Relaxed structures: RuRhO4

The amount of As in RuRhO4 was varied, by putting it in place of one O atom (next to 2 Rh and 1 Ru) in cells of 24 and 12 atoms. In each cell the atoms and the lattice relaxed.

RuRhO4 (P21/c), relaxed in rSCAN (VASP):
{"group": "P2_1/c", "cell": {"a": 5.45, "b": 4.474, "c": 5.467, "beta": 110.87}, "sites": [["O", "4e", 0.1511, 0.6993, 0.845], ["O", "4e", 0.3416, 0.1913, 0.1511], ["Rh", "2d", 0.5, 0, 0.5], ["Ru", "2a", 0, 0, 0]]}

As substituting for O (next to 2 Rh and 1 Ru) in RuRhO4 (P21/c), 6.25% As, relaxed in PBE (Quantum ESPRESSO):
24
Lattice="3.5083 -0.0176 5.1109 -5.5013 4.9394 0.0176 -5.329 -4.7299 -0.0703" pbc="T T T"
Ru -5.43 0.104 -0.009
Ru -0.075 0.039 0.057
O -9.181 0.951 0.609
O -6.404 -3.176 0.687
O -3.801 0.902 0.665
O -6.481 1.653 0.749
O 0.07 -0.89 1.81
O -5.4 -0.629 1.824
O -2.687 3.062 1.858
O -2.859 -1.691 1.975
Rh -3.617 4.726 2.504
Rh -3.716 0.206 2.568
Ru -6.373 2.53 2.556
Ru -1.031 2.535 2.695
As -4.133 -2.847 2.784
O -4.66 1.844 3.203
O -1.982 0.942 3.338
O -7.336 1.002 3.282
O -0.863 -1.495 4.35
O 1.868 -0.846 4.397
O -3.596 -0.632 4.39
O -1.048 3.4 4.435
Rh -4.653 -2.241 4.986
Rh -4.65 2.523 5.072

As substituting for O (next to 2 Rh and 1 Ru) in RuRhO4 (P21/c), 12.5% As, relaxed in PBE (Quantum ESPRESSO):
12
Lattice="0.34 -5.1774 -0.1892 -5.5677 0.4114 0.0445 2.0271 -0.3598 -5.1577" pbc="T T T"
Rh -0.591 -2.716 -5.165
O -1.533 -4.426 -4.645
O 1.048 -3.455 -4.429
O -3.5 -0.749 -3.386
O -1.023 -2.018 -3.008
Ru 1.104 -2.742 -2.702
Rh -1.749 -0.002 -2.554
As -2.284 -3.106 -2.2
O 0.323 -4.41 -1.982
O -4.41 -1.332 -0.817
O -1.593 -0.726 -0.621
Ru -5.334 0.106 -0.118

As substituting for O (next to 2 Rh and 1 Ru) in RuRhO4 (P21/c), 12.5% As, relaxed in rSCAN (VASP):
12
Lattice="0.2781 -5.0768 -0.1436 -5.4596 0.3462 -0.0291 1.9209 -0.2929 -5.0827" pbc="T T T"
Rh -0.663 -2.632 -5.094
O -1.595 -4.321 -4.583
O 0.981 -3.399 -4.389
O -3.494 -0.737 -3.371
O -1.064 -1.998 -2.983
Ru 1.022 -2.659 -2.66
Rh -1.742 -0.009 -2.558
As -2.301 -3.045 -2.179
O 0.251 -4.31 -1.95
O -4.36 -1.349 -0.835
O -1.601 -0.717 -0.63
Ru -5.274 0.112 -0.157
